Trigonal Hf2ZrC2 from first principles

The starting structure is a calculated one from the Alexandria database (agm003398133).

The geometry is from PBEsol (our DFT code, 420 eV cutoff) under symmetry constraints. Values from the hybrid HSE06 (our DFT code) follow a separate relaxation.

Computing times, on virtual CPUs of a shared AMD EPYC server
Method | k-points | One run
PBEsol (our DFT code) | 12×12×12 | 41 s on 1 CPU
r2SCAN (our DFT code) | 12×12×12 | 62 s on 1 CPU
r2SCAN-L (VASP) | 12×12×12 | not given
HSEsol (our DFT code) | 10×10×10 | 27 s on 8 CPUs
HSE06 (our DFT code) | 10×10×10 | 32 s on 8 CPUs
RPA@r2SCAN (VASP) | n/a | not given
One run is the wall time to compute the 5-atom cell from scratch, at fixed geometry with those k-points, plus any analysis of its bands, orbitals and charges, which differs between methods. The RPA's time for a cell covers about twenty starts of its program, on the primitive cell and several k-meshes, which count as one run.

The formation energy's elemental references include diamond-cubic C. The plasma energy is the unscreened one, from the bands' slopes on the Fermi surface, which was sampled on a fine grid of its own, and not on the k-mesh. It is not the plasmon's energy, which is shifted by transitions between bands. Among metals that have been measured, Drude fits to optical data mostly come within 10% of such values for simple and noble metals. They are up to about 40% lower for transition metals and their compounds, and lower still for strongly correlated ones. The mean over directions is a root mean square. Spin-orbit coupling can matter with Hf: in tests on metals with 5d elements, it lowered the plasma energy by 5% typically and 17% at most. The resistivity is only the part that phonons cause in a perfect, ordered crystal, by the Boltzmann equation with harmonic phonons and no thermal expansion. In tests, half of 74 compounds measured 1.1 to 2 times r2SCAN's value, or 1.2 to 2.1 times PBEsol's, in part from their defects. A quarter measured more, carbides often several times as much, and a few about a third less than was computed. Spin-orbit coupling is left out, and can matter with Hf: in tests with Ta, W, Re, Ir and Pt, leaving it out put the resistivity 4 to 36% low. The mean over directions is the inverse of the mean conductivity, and is near a polycrystal's value. HSE06 tends to make a metal's bands too wide and its moments too large, so a GGA is often nearer to measurement.

{"space_group": "R-3m (No. 166, hexagonal axes)", "abc_angstrom": [3.282, 3.282, 23.823], "angles": [90, 90, 120], "sites": [["C", "6c", 0, 0, 0.3925], ["Zr", "3a", 0, 0, 0], ["Hf", "6c", 0, 0, 0.2253]]}

Property | Method and value
Formation energy (eV/atom) | PBEsol gives −0.819, HSE06 gives −0.877
Volume per atom (Å³) | PBEsol gives 14.81, HSE06 gives 15.18
Resistivity from phonons at 300 K (mean over directions), in μΩ cm | PBEsol gives 19.8
Drude plasma energy (mean over directions), in eV | PBEsol gives 3.38

It has no band gap in PBEsol. It has none in HSEsol or HSE06 either.

At 0 K, PBEsol finds no imaginary vibration in a supercell of 625 atoms. The RPA's numerical error is about 5 meV per atom in a crystal with a clear gap and 15 in one without, or at times three times that, so it doesn't resolve smaller differences. In RPA@r2SCAN (VASP), at the PBEsol geometry and so with some strain energy, this crystal's formation energy from the elements is −0.851 eV/atom.